Relaxed structures: Ti4TaWAl6

In Ti4TaWAl6, every Ta atom was replaced by Nb or Mo. Each began in the structure of Ti4TaWAl6, and the atoms and the lattice relaxed within its symmetry.

Ti4TaWAl6 (C2/m), relaxed in r2SCAN-L (VASP):
{"group": "C2/m", "cell": {"a": 7.93, "b": 8.139, "c": 6.202, "beta": 108.64}, "sites": [["Al", "4e", 0.25, 0.25, 0], ["Al", "8j", 0.0839, 0.2498, 0.3339], ["Ta", "2b", 0, 0.5, 0], ["Ti", "4i", 0.165, 0, 0.672], ["Ti", "4i", 0.1708, 0.5, 0.6719], ["W", "2a", 0, 0, 0]]}

Ti4TaWAl6 (C2/m), relaxed in r2SCAN+D3(BJ)-ATM (our DFT code):
{"group": "C2/m", "cell": {"a": 7.911, "b": 8.127, "c": 6.186, "beta": 108.64}, "sites": [["Al", "4e", 0.25, 0.25, 0], ["Al", "8j", 0.0833, 0.2497, 0.3334], ["Ta", "2b", 0, 0.5, 0], ["Ti", "4i", 0.1652, 0, 0.6722], ["Ti", "4i", 0.1708, 0.5, 0.6722], ["W", "2a", 0, 0, 0]]}

Ti4NbWAl6 (C2/m), relaxed in PBEsol (our DFT code):
{"group": "C2/m", "cell": {"a": 7.832, "b": 8.195, "c": 6.173, "beta": 108.49}, "sites": [["Al", "4e", 0.25, 0.25, 0], ["Al", "8j", 0.0835, 0.2496, 0.3339], ["Nb", "2b", 0, 0.5, 0], ["Ti", "4i", 0.1649, 0, 0.6729], ["Ti", "4i", 0.1714, 0.5, 0.6719], ["W", "2a", 0, 0, 0]]}

Ti4NbWAl6 (C2/m), relaxed in r2SCAN-L (VASP):
{"group": "C2/m", "cell": {"a": 7.89, "b": 8.173, "c": 6.208, "beta": 108.53}, "sites": [["Al", "4e", 0.25, 0.25, 0], ["Al", "8j", 0.0839, 0.2495, 0.3345], ["Nb", "2b", 0, 0.5, 0], ["Ti", "4i", 0.1647, 0, 0.6719], ["Ti", "4i", 0.171, 0.5, 0.671], ["W", "2a", 0, 0, 0]]}

Ti4NbWAl6 (C2/m), relaxed in r2SCAN+D3(BJ)-ATM (our DFT code):
{"group": "C2/m", "cell": {"a": 7.869, "b": 8.162, "c": 6.195, "beta": 108.52}, "sites": [["Al", "4e", 0.25, 0.25, 0], ["Al", "8j", 0.0836, 0.2495, 0.3342], ["Nb", "2b", 0, 0.5, 0], ["Ti", "4i", 0.1647, 0, 0.6721], ["Ti", "4i", 0.1712, 0.5, 0.6712], ["W", "2a", 0, 0, 0]]}

Ti4NbWAl6 (C2/m), relaxed in HSE06 (our DFT code):
{"group": "C2/m", "cell": {"a": 7.918, "b": 8.157, "c": 6.209, "beta": 108.56}, "sites": [["Al", "4e", 0.25, 0.25, 0], ["Al", "8j", 0.0834, 0.2497, 0.3335], ["Nb", "2b", 0, 0.5, 0], ["Ti", "4i", 0.1644, 0, 0.6714], ["Ti", "4i", 0.1712, 0.5, 0.671], ["W", "2a", 0, 0, 0]]}

Ti4MoWAl6 (C2/m), relaxed in r2SCAN-L (VASP):
{"group": "C2/m", "cell": {"a": 8.074, "b": 8.352, "c": 5.889, "beta": 110.01}, "sites": [["Al", "4e", 0.25, 0.25, 0], ["Al", "8j", 0.0821, 0.2497, 0.3293], ["Mo", "2b", 0, 0.5, 0], ["Ti", "4i", 0.1688, 0.5, 0.6761], ["Ti", "4i", 0.1693, 0, 0.6766], ["W", "2a", 0, 0, 0]]}

Ti4MoWAl6 (C2/m), relaxed in r2SCAN+D3(BJ)-ATM (our DFT code):
{"group": "C2/m", "cell": {"a": 8.093, "b": 8.388, "c": 5.816, "beta": 110.33}, "sites": [["Al", "4e", 0.25, 0.25, 0], ["Al", "8j", 0.0822, 0.2498, 0.3288], ["Mo", "2b", 0, 0.5, 0], ["Ti", "4i", 0.1691, 0.5, 0.6772], ["Ti", "4i", 0.1696, 0, 0.6775], ["W", "2a", 0, 0, 0]]}

Ti4MoWAl6 (C2/m), relaxed in HSE12s+SOC (our DFT code):
{"group": "C2/m", "cell": {"a": 8.018, "b": 8.393, "c": 5.897, "beta": 109.88}, "sites": [["Al", "4e", 0.25, 0.25, 0], ["Al", "8j", 0.0816, 0.2499, 0.3265], ["Mo", "2b", 0, 0.5, 0], ["Ti", "4i", 0.1687, 0.5, 0.676], ["Ti", "4i", 0.1694, 0, 0.6767], ["W", "2a", 0, 0, 0]]}
